Relaxed structures: In5Ga3Se7S

Hydrostatic pressure was applied to In5Ga3Se7S. The atoms and the lattice relaxed at each pressure.

In5Ga3Se7S (P3m1), relaxed in rev-vdW-DF2 (VASP):
{"group": "P3m1", "cell": {"a": 3.926, "c": 33.138}, "sites": [["Ga", "1b", "1/3", "2/3", 0.0757], ["Ga", "1c", "2/3", "1/3", 0.8379], ["Ga", "1c", "2/3", "1/3", 0.9123], ["In", "1b", "1/3", "2/3", 0.1552], ["In", "1b", "1/3", "2/3", 0.591], ["In", "1b", "1/3", "2/3", 0.6754], ["In", "1c", "2/3", "1/3", 0.3309], ["In", "1c", "2/3", "1/3", 0.4153], ["S", "1b", "1/3", "2/3", 0.8098], ["Se", "1b", "1/3", "2/3", 0.2898], ["Se", "1b", "1/3", "2/3", 0.4564], ["Se", "1b", "1/3", "2/3", 0.946], ["Se", "1c", "2/3", "1/3", 0.0417], ["Se", "1c", "2/3", "1/3", 0.1962], ["Se", "1c", "2/3", "1/3", 0.5499], ["Se", "1c", "2/3", "1/3", 0.7164]]}

In5Ga3Se7S (P3m1), relaxed in r2SCAN+D3(BJ) (VASP):
{"group": "P3m1", "cell": {"a": 3.893, "c": 33.208}, "sites": [["Ga", "1b", "1/3", "2/3", 0.0763], ["Ga", "1c", "2/3", "1/3", 0.8383], ["Ga", "1c", "2/3", "1/3", 0.9118], ["In", "1b", "1/3", "2/3", 0.1549], ["In", "1b", "1/3", "2/3", 0.5914], ["In", "1b", "1/3", "2/3", 0.6751], ["In", "1c", "2/3", "1/3", 0.3312], ["In", "1c", "2/3", "1/3", 0.4149], ["S", "1b", "1/3", "2/3", 0.8108], ["Se", "1b", "1/3", "2/3", 0.2909], ["Se", "1b", "1/3", "2/3", 0.4551], ["Se", "1b", "1/3", "2/3", 0.9447], ["Se", "1c", "2/3", "1/3", 0.043], ["Se", "1c", "2/3", "1/3", 0.195], ["Se", "1c", "2/3", "1/3", 0.5512], ["Se", "1c", "2/3", "1/3", 0.7153]]}

In5Ga3Se7S (P3m1), at 0.5 GPa, relaxed in HSE06+D3 (VASP):
{"group": "P3m1", "cell": {"a": 3.885, "c": 33.254}, "sites": [["Ga", "1b", "1/3", "2/3", 0.0763], ["Ga", "1c", "2/3", "1/3", 0.8381], ["Ga", "1c", "2/3", "1/3", 0.9119], ["In", "1b", "1/3", "2/3", 0.155], ["In", "1b", "1/3", "2/3", 0.5913], ["In", "1b", "1/3", "2/3", 0.6748], ["In", "1c", "2/3", "1/3", 0.3317], ["In", "1c", "2/3", "1/3", 0.4151], ["S", "1b", "1/3", "2/3", 0.8106], ["Se", "1b", "1/3", "2/3", 0.2918], ["Se", "1b", "1/3", "2/3", 0.4549], ["Se", "1b", "1/3", "2/3", 0.9446], ["Se", "1c", "2/3", "1/3", 0.0432], ["Se", "1c", "2/3", "1/3", 0.1947], ["Se", "1c", "2/3", "1/3", 0.5515], ["Se", "1c", "2/3", "1/3", 0.7146]]}

In5Ga3Se7S (P3m1), at 0.5 GPa, relaxed in rev-vdW-DF2 (VASP):
{"group": "P3m1", "cell": {"a": 3.911, "c": 32.801}, "sites": [["Ga", "1b", "1/3", "2/3", 0.0754], ["Ga", "1c", "2/3", "1/3", 0.8376], ["Ga", "1c", "2/3", "1/3", 0.9125], ["In", "1b", "1/3", "2/3", 0.1555], ["In", "1b", "1/3", "2/3", 0.5907], ["In", "1b", "1/3", "2/3", 0.6758], ["In", "1c", "2/3", "1/3", 0.3306], ["In", "1c", "2/3", "1/3", 0.4156], ["S", "1b", "1/3", "2/3", 0.8091], ["Se", "1b", "1/3", "2/3", 0.289], ["Se", "1b", "1/3", "2/3", 0.4573], ["Se", "1b", "1/3", "2/3", 0.9467], ["Se", "1c", "2/3", "1/3", 0.041], ["Se", "1c", "2/3", "1/3", 0.197], ["Se", "1c", "2/3", "1/3", 0.5491], ["Se", "1c", "2/3", "1/3", 0.7173]]}

In5Ga3Se7S (P3m1), at 0.5 GPa, relaxed in r2SCAN+D3(BJ) (VASP):
{"group": "P3m1", "cell": {"a": 3.88, "c": 32.84}, "sites": [["Ga", "1b", "1/3", "2/3", 0.0755], ["Ga", "1c", "2/3", "1/3", 0.838], ["Ga", "1c", "2/3", "1/3", 0.9121], ["In", "1b", "1/3", "2/3", 0.1549], ["In", "1b", "1/3", "2/3", 0.5913], ["In", "1b", "1/3", "2/3", 0.6757], ["In", "1c", "2/3", "1/3", 0.3309], ["In", "1c", "2/3", "1/3", 0.4153], ["S", "1b", "1/3", "2/3", 0.8101], ["Se", "1b", "1/3", "2/3", 0.2901], ["Se", "1b", "1/3", "2/3", 0.4561], ["Se", "1b", "1/3", "2/3", 0.9454], ["Se", "1c", "2/3", "1/3", 0.0419], ["Se", "1c", "2/3", "1/3", 0.1956], ["Se", "1c", "2/3", "1/3", 0.5505], ["Se", "1c", "2/3", "1/3", 0.7165]]}

In5Ga3Se7S (P3m1), at 1 GPa, relaxed in HSE06+D3 (VASP):
{"group": "P3m1", "cell": {"a": 3.871, "c": 32.851}, "sites": [["Ga", "1b", "1/3", "2/3", 0.0759], ["Ga", "1c", "2/3", "1/3", 0.8378], ["Ga", "1c", "2/3", "1/3", 0.9123], ["In", "1b", "1/3", "2/3", 0.1553], ["In", "1b", "1/3", "2/3", 0.591], ["In", "1b", "1/3", "2/3", 0.6752], ["In", "1c", "2/3", "1/3", 0.3311], ["In", "1c", "2/3", "1/3", 0.4153], ["S", "1b", "1/3", "2/3", 0.81], ["Se", "1b", "1/3", "2/3", 0.2906], ["Se", "1b", "1/3", "2/3", 0.4558], ["Se", "1b", "1/3", "2/3", 0.9456], ["Se", "1c", "2/3", "1/3", 0.0424], ["Se", "1c", "2/3", "1/3", 0.1957], ["Se", "1c", "2/3", "1/3", 0.5505], ["Se", "1c", "2/3", "1/3", 0.7156]]}

In5Ga3Se7S (P3m1), at 1 GPa, relaxed in rev-vdW-DF2 (VASP):
{"group": "P3m1", "cell": {"a": 3.896, "c": 32.534}, "sites": [["Ga", "1b", "1/3", "2/3", 0.0752], ["Ga", "1c", "2/3", "1/3", 0.8374], ["Ga", "1c", "2/3", "1/3", 0.9127], ["In", "1b", "1/3", "2/3", 0.1556], ["In", "1b", "1/3", "2/3", 0.5906], ["In", "1b", "1/3", "2/3", 0.6761], ["In", "1c", "2/3", "1/3", 0.3303], ["In", "1c", "2/3", "1/3", 0.4158], ["S", "1b", "1/3", "2/3", 0.8085], ["Se", "1b", "1/3", "2/3", 0.2882], ["Se", "1b", "1/3", "2/3", 0.4579], ["Se", "1b", "1/3", "2/3", 0.9472], ["Se", "1c", "2/3", "1/3", 0.0403], ["Se", "1c", "2/3", "1/3", 0.1976], ["Se", "1c", "2/3", "1/3", 0.5485], ["Se", "1c", "2/3", "1/3", 0.718]]}

In5Ga3Se7S (P3m1), at 1 GPa, relaxed in r2SCAN+D3(BJ) (VASP):
{"group": "P3m1", "cell": {"a": 3.867, "c": 32.582}, "sites": [["Ga", "1b", "1/3", "2/3", 0.0754], ["Ga", "1c", "2/3", "1/3", 0.8378], ["Ga", "1c", "2/3", "1/3", 0.9123], ["In", "1b", "1/3", "2/3", 0.1552], ["In", "1b", "1/3", "2/3", 0.5911], ["In", "1b", "1/3", "2/3", 0.6759], ["In", "1c", "2/3", "1/3", 0.3306], ["In", "1c", "2/3", "1/3", 0.4154], ["S", "1b", "1/3", "2/3", 0.8096], ["Se", "1b", "1/3", "2/3", 0.2893], ["Se", "1b", "1/3", "2/3", 0.4567], ["Se", "1b", "1/3", "2/3", 0.946], ["Se", "1c", "2/3", "1/3", 0.0414], ["Se", "1c", "2/3", "1/3", 0.1963], ["Se", "1c", "2/3", "1/3", 0.5498], ["Se", "1c", "2/3", "1/3", 0.7171]]}

In5Ga3Se7S (P3m1), at 1.5 GPa, relaxed in HSE06+D3 (VASP):
{"group": "P3m1", "cell": {"a": 3.859, "c": 32.544}, "sites": [["Ga", "1b", "1/3", "2/3", 0.0756], ["Ga", "1c", "2/3", "1/3", 0.8374], ["Ga", "1c", "2/3", "1/3", 0.9125], ["In", "1b", "1/3", "2/3", 0.1556], ["In", "1b", "1/3", "2/3", 0.5907], ["In", "1b", "1/3", "2/3", 0.6756], ["In", "1c", "2/3", "1/3", 0.3308], ["In", "1c", "2/3", "1/3", 0.4156], ["S", "1b", "1/3", "2/3", 0.8093], ["Se", "1b", "1/3", "2/3", 0.2898], ["Se", "1b", "1/3", "2/3", 0.4566], ["Se", "1b", "1/3", "2/3", 0.9461], ["Se", "1c", "2/3", "1/3", 0.0417], ["Se", "1c", "2/3", "1/3", 0.1964], ["Se", "1c", "2/3", "1/3", 0.5498], ["Se", "1c", "2/3", "1/3", 0.7164]]}

In5Ga3Se7S (P3m1), at 1.5 GPa, relaxed in rev-vdW-DF2 (VASP):
{"group": "P3m1", "cell": {"a": 3.881, "c": 32.321}, "sites": [["Ga", "1b", "1/3", "2/3", 0.075], ["Ga", "1c", "2/3", "1/3", 0.8372], ["Ga", "1c", "2/3", "1/3", 0.9128], ["In", "1b", "1/3", "2/3", 0.1557], ["In", "1b", "1/3", "2/3", 0.5904], ["In", "1b", "1/3", "2/3", 0.6762], ["In", "1c", "2/3", "1/3", 0.3302], ["In", "1c", "2/3", "1/3", 0.416], ["S", "1b", "1/3", "2/3", 0.8081], ["Se", "1b", "1/3", "2/3", 0.2877], ["Se", "1b", "1/3", "2/3", 0.4585], ["Se", "1b", "1/3", "2/3", 0.9476], ["Se", "1c", "2/3", "1/3", 0.0398], ["Se", "1c", "2/3", "1/3", 0.1981], ["Se", "1c", "2/3", "1/3", 0.5479], ["Se", "1c", "2/3", "1/3", 0.7186]]}

In5Ga3Se7S (P3m1), at 1.5 GPa, relaxed in r2SCAN+D3(BJ) (VASP):
{"group": "P3m1", "cell": {"a": 3.855, "c": 32.335}, "sites": [["Ga", "1b", "1/3", "2/3", 0.0748], ["Ga", "1c", "2/3", "1/3", 0.8376], ["Ga", "1c", "2/3", "1/3", 0.9126], ["In", "1b", "1/3", "2/3", 0.155], ["In", "1b", "1/3", "2/3", 0.5911], ["In", "1b", "1/3", "2/3", 0.6764], ["In", "1c", "2/3", "1/3", 0.3304], ["In", "1c", "2/3", "1/3", 0.4158], ["S", "1b", "1/3", "2/3", 0.8092], ["Se", "1b", "1/3", "2/3", 0.2888], ["Se", "1b", "1/3", "2/3", 0.4575], ["Se", "1b", "1/3", "2/3", 0.9465], ["Se", "1c", "2/3", "1/3", 0.0406], ["Se", "1c", "2/3", "1/3", 0.1966], ["Se", "1c", "2/3", "1/3", 0.5494], ["Se", "1c", "2/3", "1/3", 0.7179]]}

In5Ga3Se7S (P3m1), at 2 GPa, relaxed in HSE06+D3 (VASP):
{"group": "P3m1", "cell": {"a": 3.846, "c": 32.297}, "sites": [["Ga", "1b", "1/3", "2/3", 0.0753], ["Ga", "1c", "2/3", "1/3", 0.8373], ["Ga", "1c", "2/3", "1/3", 0.9127], ["In", "1b", "1/3", "2/3", 0.1558], ["In", "1b", "1/3", "2/3", 0.5905], ["In", "1b", "1/3", "2/3", 0.6758], ["In", "1c", "2/3", "1/3", 0.3305], ["In", "1c", "2/3", "1/3", 0.4158], ["S", "1b", "1/3", "2/3", 0.8088], ["Se", "1b", "1/3", "2/3", 0.2891], ["Se", "1b", "1/3", "2/3", 0.4572], ["Se", "1b", "1/3", "2/3", 0.9467], ["Se", "1c", "2/3", "1/3", 0.0411], ["Se", "1c", "2/3", "1/3", 0.1971], ["Se", "1c", "2/3", "1/3", 0.5492], ["Se", "1c", "2/3", "1/3", 0.7171]]}

In5Ga3Se7S (P3m1), at 2 GPa, relaxed in rev-vdW-DF2 (VASP):
{"group": "P3m1", "cell": {"a": 3.867, "c": 32.137}, "sites": [["Ga", "1b", "1/3", "2/3", 0.0747], ["Ga", "1c", "2/3", "1/3", 0.8371], ["Ga", "1c", "2/3", "1/3", 0.9129], ["In", "1b", "1/3", "2/3", 0.1557], ["In", "1b", "1/3", "2/3", 0.5904], ["In", "1b", "1/3", "2/3", 0.6764], ["In", "1c", "2/3", "1/3", 0.3301], ["In", "1c", "2/3", "1/3", 0.4161], ["S", "1b", "1/3", "2/3", 0.8077], ["Se", "1b", "1/3", "2/3", 0.2872], ["Se", "1b", "1/3", "2/3", 0.459], ["Se", "1b", "1/3", "2/3", 0.948], ["Se", "1c", "2/3", "1/3", 0.0393], ["Se", "1c", "2/3", "1/3", 0.1985], ["Se", "1c", "2/3", "1/3", 0.5475], ["Se", "1c", "2/3", "1/3", 0.7191]]}

In5Ga3Se7S (P3m1), at 2 GPa, relaxed in r2SCAN+D3(BJ) (VASP):
{"group": "P3m1", "cell": {"a": 3.843, "c": 32.146}, "sites": [["Ga", "1b", "1/3", "2/3", 0.0747], ["Ga", "1c", "2/3", "1/3", 0.8374], ["Ga", "1c", "2/3", "1/3", 0.9127], ["In", "1b", "1/3", "2/3", 0.1552], ["In", "1b", "1/3", "2/3", 0.5909], ["In", "1b", "1/3", "2/3", 0.6765], ["In", "1c", "2/3", "1/3", 0.3302], ["In", "1c", "2/3", "1/3", 0.4159], ["S", "1b", "1/3", "2/3", 0.8088], ["Se", "1b", "1/3", "2/3", 0.2882], ["Se", "1b", "1/3", "2/3", 0.4579], ["Se", "1b", "1/3", "2/3", 0.9469], ["Se", "1c", "2/3", "1/3", 0.0402], ["Se", "1c", "2/3", "1/3", 0.1971], ["Se", "1c", "2/3", "1/3", 0.5489], ["Se", "1c", "2/3", "1/3", 0.7184]]}
